SrCo2PAs (I4mm)

The starting structure is a calculated one from the Open Quantum Materials Database.

Method
PBEsol: plane-wave DFT (our DFT code), gave the structure
HSE06: hybrid DFT (our DFT code), at the PBEsol geometry
MACE-MPA-0: machine-learned potential, relaxed for itself

Computing times, on virtual CPUs of a shared AMD EPYC server
Method | k-points | One run
PBEsol (our DFT code) | 11×11×11 | 1.9 min on 1 CPU
r2SCAN (VASP) | 11×11×11 | not given
MGGAC (VASP) | 11×11×11 | not given
rMS-RPBEl (VASP) | 11×11×11 | not given
HSE06 (our DFT code) | 10×10×10 | 87 s on 16 CPUs
MACE-MPA-0 | n/a | under 1 s on 1 CPU
PBEsol+DMFT (w2dynamics) | 10×10×10 | not given
One run is the wall time to compute the 5-atom cell from scratch, at fixed geometry with those k-points, plus any analysis of its bands, orbitals and charges, which differs between methods. DMFT's k-points and times are for primitive cells, which can have fewer atoms, and one run covers its bands and all the iterations of its loop.

PBEsol: This metal's shear constants change too much with the k-mesh or smearing to give. The formation energy's elemental references include orthorhombic P. HSE06 tends to make a metal's bands too wide and its moments too large, so a GGA is often nearer to measurement. The density of states is a broadened average over interpolated bands, and can be 20% or more from the value at the Fermi level itself. The spins were started parallel, and another order may lie lower.

Structure
The crystal is tetragonal (I4mm). Its primitive cell in extended XYZ format, in Å:
5
Lattice="3.777 0 0 0 3.777 0 1.8885 1.8885 5.8243" pbc="T T T"
P 1.889 1.889 1.707
Co 3.777 1.889 2.79
Co 1.889 3.777 2.79
As 3.777 3.777 4.117
Sr 3.777 3.777 0.017

Stability
At 0 K, PBEsol finds no imaginary vibration at the zone centre.

Properties
Property | Method and value
Formation energy (eV/atom) | PBEsol gives −0.782, MACE-MPA-0 gives −0.744
Spin moment per atom (μB) | PBEsol gives 0.11, HSE06 gives 0.36
Volume per atom (Å³) | PBEsol gives 16.62, MACE-MPA-0 gives 17.49
Bulk modulus (GPa) | PBEsol gives 84, MACE-MPA-0 gives 86
Density of states at E_F (states/eV per atom) | PBEsol gives 0.76, HSE06 gives 0.29
Highest phonon at Γ (cm⁻¹) | PBEsol gives 388, MACE-MPA-0 gives 335

It has no band gap in PBEsol, and the states at the Fermi level are mainly Co d. It has none in HSE06 either. The hybrid HSE06 in the program VASP has no result, as it failed a test of convergence. Dynamical mean-field theory (PBEsol+DMFT in w2dynamics; U = 7.3 eV and J = 0.88 eV on Co d; a static U of 2 eV on As p and 2 eV on P p) describes the paramagnet at 600 K. Such results depend on U and J, and some true Mott insulators stay metals. The paramagnet is a Fermi liquid. It has a mass enhancement of 1.4 and no large unscreened d moment.